Relaxed structures: ZrMoCrN3

In ZrMoCrN3, every Cr atom was replaced by V or W. Each began in the structure of ZrMoCrN3, and the atoms and the lattice relaxed within its symmetry.

ZrMoCrN3 (Imm2), unstable to distortion according to a learned potential, relaxed in N12 (VASP):
{"group": "Imm2", "cell": {"a": 2.888, "b": 3.606, "c": 11.544}, "sites": [["Cr", "2a", 0, 0, 0.0064], ["Mo", "2a", 0, 0, 0.6476], ["N", "2a", 0, 0, 0.1673], ["N", "2a", 0, 0, 0.8245], ["N", "2b", 0, 0.5, 0.0056], ["Zr", "2a", 0, 0, 0.3486]]}

ZrMoVN3 (Imm2), unstable to distortion according to a learned potential, relaxed in N12 (VASP):
{"group": "Imm2", "cell": {"a": 2.88, "b": 3.702, "c": 11.579}, "sites": [["Mo", "2a", 0, 0, 0.6488], ["N", "2a", 0, 0, 0.1671], ["N", "2a", 0, 0, 0.8253], ["N", "2b", 0, 0.5, 0.0053], ["V", "2a", 0, 0, 0.0065], ["Zr", "2a", 0, 0, 0.347]]}

ZrMoWN3 (Imm2), unstable to distortion according to a learned potential, relaxed in N12 (VASP):
{"group": "Imm2", "cell": {"a": 2.879, "b": 3.915, "c": 11.698}, "sites": [["Mo", "2a", 0, 0, 0.6519], ["N", "2a", 0, 0, 0.1693], ["N", "2a", 0, 0, 0.8248], ["N", "2b", 0, 0.5, 0.0079], ["W", "2a", 0, 0, 0.0028], ["Zr", "2a", 0, 0, 0.3433]]}

ZrMoWN3 (Imm2), held on the lattice of ZrMoCrN3, relaxed in PBEsol (our DFT code):
{"group": "Imm2", "cell": {"a": 2.89, "b": 3.616, "c": 11.573}, "sites": [["Mo", "2a", 0, 0, 0.6543], ["N", "2a", 0, 0, 0.1714], ["N", "2a", 0, 0, 0.8237], ["N", "2b", 0, 0.5, 0.0015], ["W", "2a", 0, 0, 0.004], ["Zr", "2a", 0, 0, 0.345]]}

ZrMoWN3 (Imm2), held on the lattice of ZrMoCrN3, relaxed in N12 (VASP):
{"group": "Imm2", "cell": {"a": 2.889, "b": 3.606, "c": 11.544}, "sites": [["Mo", "2a", 0, 0, 0.6549], ["N", "2a", 0, 0, 0.172], ["N", "2a", 0, 0, 0.8238], ["N", "2b", 0, 0.5, 0.9995], ["W", "2a", 0, 0, 0.0053], ["Zr", "2a", 0, 0, 0.3446]]}
